Relaxed structures: GeSi3

In GeSi3, every Ge atom was replaced by C or Sn. Each began in the structure of GeSi3, and the atoms and the lattice relaxed within its symmetry.

GeSi3 (Pm), relaxed in PBEsol:
{"group": "Pm", "cell": {"a": 6.715, "b": 3.883, "c": 9.5, "beta": 90.02}, "sites": [["Ge", "1a", 0.6657, 0, 0.5821], ["Ge", "1b", 0.171, 0.5, 0.8319], ["Ge", "1b", 0.8299, 0.5, 0.9194], ["Si", "1a", 0.001, 0, 0.2506], ["Si", "1a", 0.0036, 0, 0.4985], ["Si", "1a", 0.3337, 0, 0.167], ["Si", "1a", 0.3364, 0, 0.9192], ["Si", "1a", 0.6628, 0, 0.8345], ["Si", "1b", 0.1671, 0.5, 0.5795], ["Si", "1b", 0.4962, 0.5, 0.4965], ["Si", "1b", 0.4991, 0.5, 0.2493], ["Si", "1b", 0.8334, 0.5, 0.1716]]}

CSi3 (Pm), relaxed in PBEsol:
{"group": "Pm", "cell": {"a": 6.104, "b": 3.328, "c": 8.677, "beta": 90.89}, "sites": [["C", "1a", 0.6762, 0, 0.6019], ["C", "1b", 0.1233, 0.5, 0.8398], ["C", "1b", 0.866, 0.5, 0.8859], ["Si", "1a", 0.2948, 0, 0.9], ["Si", "1a", 0.3275, 0, 0.1661], ["Si", "1a", 0.6993, 0, 0.8203], ["Si", "1a", 0.9561, 0, 0.5129], ["Si", "1a", 0.985, 0, 0.2489], ["Si", "1b", 0.1696, 0.5, 0.621], ["Si", "1b", 0.533, 0.5, 0.2613], ["Si", "1b", 0.536, 0.5, 0.5352], ["Si", "1b", 0.8332, 0.5, 0.1067]]}

SnSi3 (Pm), relaxed in PBEsol:
{"group": "Pm", "cell": {"a": 6.98, "b": 4.033, "c": 9.907, "beta": 90.14}, "sites": [["Si", "1a", 0.0051, 0, 0.7461], ["Si", "1a", 0.0152, 0, 0.5077], ["Si", "1a", 0.3355, 0, 0.8312], ["Si", "1a", 0.3441, 0, 0.0704], ["Si", "1a", 0.6482, 0, 0.1601], ["Si", "1b", 0.1686, 0.5, 0.4356], ["Si", "1b", 0.4822, 0.5, 0.5174], ["Si", "1b", 0.4978, 0.5, 0.7533], ["Si", "1b", 0.8348, 0.5, 0.811], ["Sn", "1a", 0.6621, 0, 0.4216], ["Sn", "1b", 0.1836, 0.5, 0.1756], ["Sn", "1b", 0.8228, 0.5, 0.0699]]}

SnSi3 (Pm), held on the lattice of GeSi3, relaxed in PBEsol:
{"group": "Pm", "cell": {"a": 6.715, "b": 3.883, "c": 9.5, "beta": 90.02}, "sites": [["Si", "1a", 0.0038, 0, 0.2547], ["Si", "1a", 0.0106, 0, 0.4945], ["Si", "1a", 0.3328, 0, 0.1725], ["Si", "1a", 0.3414, 0, 0.9334], ["Si", "1a", 0.6474, 0, 0.8425], ["Si", "1b", 0.1667, 0.5, 0.56], ["Si", "1b", 0.4825, 0.5, 0.4796], ["Si", "1b", 0.4991, 0.5, 0.242], ["Si", "1b", 0.837, 0.5, 0.1906], ["Sn", "1a", 0.6591, 0, 0.5812], ["Sn", "1b", 0.1895, 0.5, 0.8189], ["Sn", "1b", 0.83, 0.5, 0.9302]]}
